Relaxed structures: TaNbN

A uniaxial stress strained TaNbN along [100]. Positive strain is tensile. Indices refer to the conventional cell of the ordered crystal (Cm). On the hexagonal axes of the simpler crystal in which Nb and Ta aren't told apart, [100] is of the type <11-20>. The atoms and the rest of the lattice relaxed, so that the only stress is the imposed one.

TaNbN (Cm), relaxed in r2SCAN (VASP):
{"group": "Cm", "cell": {"a": 5.299, "b": 9.181, "c": 4.955, "beta": 90.01}, "sites": [["N", "2a", 0.0041, 0, 0.9997], ["N", "4b", 0.4992, 0.1667, 0.5008], ["Nb", "2a", 0.1664, 0.5, 0.7546], ["Nb", "4b", 0.3325, 0.3334, 0.2459], ["Ta", "2a", 0.3336, 0, 0.2492], ["Ta", "4b", 0.1662, 0.167, 0.7515]]}

TaNbN (Cm), -0.8% uniaxial strain along [100], relaxed in r2SCAN (VASP):
{"group": "Cm", "cell": {"a": 5.257, "b": 9.197, "c": 4.97, "beta": 90.14}, "sites": [["N", "2a", 0.004, 0, 0.9998], ["N", "4b", 0.4993, 0.1672, 0.5008], ["Nb", "2a", 0.1665, 0.5, 0.7536], ["Nb", "4b", 0.332, 0.3334, 0.2454], ["Ta", "2a", 0.3336, 0, 0.2501], ["Ta", "4b", 0.1666, 0.167, 0.7521]]}

TaNbN (Cm), -0.8% uniaxial strain along [100], relaxed in PBE (VASP):
{"group": "Cm", "cell": {"a": 5.27, "b": 9.22, "c": 4.988, "beta": 90.13}, "sites": [["N", "2a", 0.0031, 0, 0], ["N", "4b", 0.4997, 0.1671, 0.5005], ["Nb", "2a", 0.1666, 0.5, 0.753], ["Nb", "4b", 0.3324, 0.3335, 0.2462], ["Ta", "2a", 0.3335, 0, 0.2502], ["Ta", "4b", 0.1663, 0.1669, 0.7518]]}

TaNbN (Cm), +0.8% uniaxial strain along [100], relaxed in r2SCAN (VASP):
{"group": "Cm", "cell": {"a": 5.342, "b": 9.162, "c": 4.943, "beta": 90.1}, "sites": [["N", "2a", 0.4959, 0.5, 0.9996], ["N", "4b", 0.0008, 0.3337, 0.5008], ["Nb", "2a", 0.3336, 0, 0.7554], ["Nb", "4b", 0.1672, 0.1666, 0.2464], ["Ta", "2a", 0.1664, 0.5, 0.2486], ["Ta", "4b", 0.3341, 0.333, 0.751]]}

TaNbN (Cm), +0.8% uniaxial strain along [100], relaxed in PBE (VASP):
{"group": "Cm", "cell": {"a": 5.355, "b": 9.185, "c": 4.961, "beta": 90.11}, "sites": [["N", "2a", 0.4968, 0.5, 0.9999], ["N", "4b", 0.0004, 0.3337, 0.5005], ["Nb", "2a", 0.3332, 0, 0.7546], ["Nb", "4b", 0.1671, 0.1664, 0.2472], ["Ta", "2a", 0.1667, 0.5, 0.2489], ["Ta", "4b", 0.3342, 0.3331, 0.7507]]}

TaNbN (Cm), +1.6% uniaxial strain along [100], relaxed in r2SCAN (VASP):
{"group": "Cm", "cell": {"a": 5.384, "b": 9.144, "c": 4.932, "beta": 90.18}, "sites": [["N", "2a", 0.4959, 0.5, 0.9995], ["N", "4b", 0.0008, 0.3341, 0.5008], ["Nb", "2a", 0.3338, 0, 0.7559], ["Nb", "4b", 0.1669, 0.1665, 0.2468], ["Ta", "2a", 0.1662, 0.5, 0.2481], ["Ta", "4b", 0.3343, 0.333, 0.7505]]}

TaNbN (Cm), +1.6% uniaxial strain along [100], relaxed in PBE (VASP):
{"group": "Cm", "cell": {"a": 5.397, "b": 9.168, "c": 4.949, "beta": 90.19}, "sites": [["N", "2a", 0.4968, 0.5, 0.9998], ["N", "4b", 0.0004, 0.3341, 0.5005], ["Nb", "2a", 0.3333, 0, 0.7551], ["Nb", "4b", 0.1669, 0.1664, 0.2476], ["Ta", "2a", 0.1666, 0.5, 0.2484], ["Ta", "4b", 0.3344, 0.3331, 0.7503]]}

TaNbN (Cm), +1.6% uniaxial strain along [100], other dimensions held, relaxed in r2SCAN (VASP):
{"group": "Cm", "cell": {"a": 5.384, "b": 9.181, "c": 4.956, "beta": 90.01}, "sites": [["N", "2a", 0.4957, 0.5, 0.0005], ["N", "4b", 0.0008, 0.3339, 0.4991], ["Nb", "2a", 0.3337, 0, 0.2445], ["Nb", "4b", 0.1671, 0.1665, 0.7533], ["Ta", "2a", 0.1664, 0.5, 0.7513], ["Ta", "4b", 0.3341, 0.3331, 0.2494]]}

TaNbN (Cm), +1.6% uniaxial strain along [100], other dimensions held, relaxed in PBE (VASP):
{"group": "Cm", "cell": {"a": 5.397, "b": 9.203, "c": 4.974, "beta": 90.01}, "sites": [["N", "2a", 0.4967, 0.5, 0.0002], ["N", "4b", 0.0004, 0.3339, 0.4995], ["Nb", "2a", 0.3331, 0, 0.2454], ["Nb", "4b", 0.1671, 0.1663, 0.7526], ["Ta", "2a", 0.1668, 0.5, 0.751], ["Ta", "4b", 0.3342, 0.3332, 0.2497]]}
